Relaxed structures: InAlP2

Biaxial strain was applied to InAlP2 in the (0001) plane. Positive strain is tensile. Indices refer to the conventional cell of the ordered crystal (R3m). On the cubic axes of the simpler crystal in which Al and In aren't told apart, (0001) is of the type {111}. The atoms and the rest of the lattice relaxed, so that the only stress is the imposed one.

InAlP2 (R3m), relaxed in SCAN+rVV10 (VASP):
{"group": "R3m", "cell": {"a": 4.002, "c": 19.647}, "sites": [["Al", "3a", 0, 0, 0.9998], ["In", "3a", 0, 0, 0.5007], ["P", "3a", 0, 0, 0.1192], ["P", "3a", 0, 0, 0.6303]]}

InAlP2 (R3m), relaxed in HSE06 (VASP):
{"group": "R3m", "cell": {"a": 4.015, "c": 19.706}, "sites": [["Al", "3a", 0, 0, 0.0001], ["In", "3a", 0, 0, 0.4994], ["P", "3a", 0, 0, 0.3698], ["P", "3a", 0, 0, 0.8807]]}

InAlP2 (R3m), -1% biaxial strain in the (0001) plane, relaxed in r2SCAN (VASP):
{"group": "R3m", "cell": {"a": 3.977, "c": 19.835}, "sites": [["Al", "3a", 0, 0, 0.0001], ["In", "3a", 0, 0, 0.5012], ["P", "3a", 0, 0, 0.1187], ["P", "3a", 0, 0, 0.63]]}

InAlP2 (R3m), -1% biaxial strain in the (0001) plane, relaxed in PBEsol (VASP):
{"group": "R3m", "cell": {"a": 3.969, "c": 19.779}, "sites": [["Al", "3a", 0, 0, 0], ["In", "3a", 0, 0, 0.4987], ["P", "3a", 0, 0, 0.3702], ["P", "3a", 0, 0, 0.8811]]}

InAlP2 (R3m), -1% biaxial strain in the (0001) plane, relaxed in SCAN+rVV10 (VASP):
{"group": "R3m", "cell": {"a": 3.962, "c": 19.756}, "sites": [["Al", "3a", 0, 0, 0.9999], ["In", "3a", 0, 0, 0.4987], ["P", "3a", 0, 0, 0.3701], ["P", "3a", 0, 0, 0.8813]]}

InAlP2 (R3m), -1% biaxial strain in the (0001) plane, relaxed in HSE06 (VASP):
{"group": "R3m", "cell": {"a": 3.975, "c": 19.814}, "sites": [["Al", "3a", 0, 0, 0.9999], ["In", "3a", 0, 0, 0.4988], ["P", "3a", 0, 0, 0.3702], ["P", "3a", 0, 0, 0.8811]]}

InAlP2 (R3m), -2% biaxial strain in the (0001) plane, relaxed in r2SCAN (VASP):
{"group": "R3m", "cell": {"a": 3.937, "c": 19.946}, "sites": [["Al", "3a", 0, 0, 0.0004], ["In", "3a", 0, 0, 0.5018], ["P", "3a", 0, 0, 0.1182], ["P", "3a", 0, 0, 0.6296]]}

InAlP2 (R3m), -2% biaxial strain in the (0001) plane, relaxed in PBEsol (VASP):
{"group": "R3m", "cell": {"a": 3.929, "c": 19.9}, "sites": [["Al", "3a", 0, 0, 0.9997], ["In", "3a", 0, 0, 0.4981], ["P", "3a", 0, 0, 0.3706], ["P", "3a", 0, 0, 0.8816]]}

InAlP2 (R3m), -2% biaxial strain in the (0001) plane, relaxed in SCAN+rVV10 (VASP):
{"group": "R3m", "cell": {"a": 3.922, "c": 19.863}, "sites": [["Al", "3a", 0, 0, 0.9997], ["In", "3a", 0, 0, 0.4981], ["P", "3a", 0, 0, 0.3704], ["P", "3a", 0, 0, 0.8818]]}

InAlP2 (R3m), -2% biaxial strain in the (0001) plane, relaxed in HSE06 (VASP):
{"group": "R3m", "cell": {"a": 3.935, "c": 19.927}, "sites": [["Al", "3a", 0, 0, 0.0004], ["In", "3a", 0, 0, 0.5017], ["P", "3a", 0, 0, 0.1184], ["P", "3a", 0, 0, 0.6295]]}

InAlP2 (R3m), -3% biaxial strain in the (0001) plane, relaxed in r2SCAN (VASP):
{"group": "R3m", "cell": {"a": 3.897, "c": 20.059}, "sites": [["Al", "3a", 0, 0, 0.9993], ["In", "3a", 0, 0, 0.4977], ["P", "3a", 0, 0, 0.3708], ["P", "3a", 0, 0, 0.8823]]}

InAlP2 (R3m), -3% biaxial strain in the (0001) plane, relaxed in PBEsol (VASP):
{"group": "R3m", "cell": {"a": 3.889, "c": 20.023}, "sites": [["Al", "3a", 0, 0, 0.9993], ["In", "3a", 0, 0, 0.4976], ["P", "3a", 0, 0, 0.3711], ["P", "3a", 0, 0, 0.8821]]}

InAlP2 (R3m), -3% biaxial strain in the (0001) plane, relaxed in SCAN+rVV10 (VASP):
{"group": "R3m", "cell": {"a": 3.882, "c": 19.988}, "sites": [["Al", "3a", 0, 0, 0.0006], ["In", "3a", 0, 0, 0.5025], ["P", "3a", 0, 0, 0.1176], ["P", "3a", 0, 0, 0.6292]]}

InAlP2 (R3m), -3% biaxial strain in the (0001) plane, relaxed in HSE06 (VASP):
{"group": "R3m", "cell": {"a": 3.895, "c": 20.041}, "sites": [["Al", "3a", 0, 0, 0.9992], ["In", "3a", 0, 0, 0.4977], ["P", "3a", 0, 0, 0.3709], ["P", "3a", 0, 0, 0.8821]]}

InAlP2 (R3m), -3% biaxial strain in the (0001) plane, other dimensions held, relaxed in r2SCAN (VASP):
{"group": "R3m", "cell": {"a": 3.897, "c": 19.727}, "sites": [["Al", "3a", 0, 0, 0.9998], ["In", "3a", 0, 0, 0.498], ["P", "3a", 0, 0, 0.3703], ["P", "3a", 0, 0, 0.8819]]}

InAlP2 (R3m), -3% biaxial strain in the (0001) plane, other dimensions held, relaxed in PBEsol (VASP):
{"group": "R3m", "cell": {"a": 3.889, "c": 19.661}, "sites": [["Al", "3a", 0, 0, 0.9999], ["In", "3a", 0, 0, 0.4979], ["P", "3a", 0, 0, 0.3705], ["P", "3a", 0, 0, 0.8817]]}

InAlP2 (R3m), -3% biaxial strain in the (0001) plane, other dimensions held, relaxed in SCAN+rVV10 (VASP):
{"group": "R3m", "cell": {"a": 3.882, "c": 19.647}, "sites": [["Al", "3a", 0, 0, 0.0002], ["In", "3a", 0, 0, 0.5021], ["P", "3a", 0, 0, 0.118], ["P", "3a", 0, 0, 0.6297]]}

InAlP2 (R3m), -3% biaxial strain in the (0001) plane, other dimensions held, relaxed in HSE06 (VASP):
{"group": "R3m", "cell": {"a": 3.895, "c": 19.706}, "sites": [["Al", "3a", 0, 0, 0.9997], ["In", "3a", 0, 0, 0.498], ["P", "3a", 0, 0, 0.3705], ["P", "3a", 0, 0, 0.8818]]}
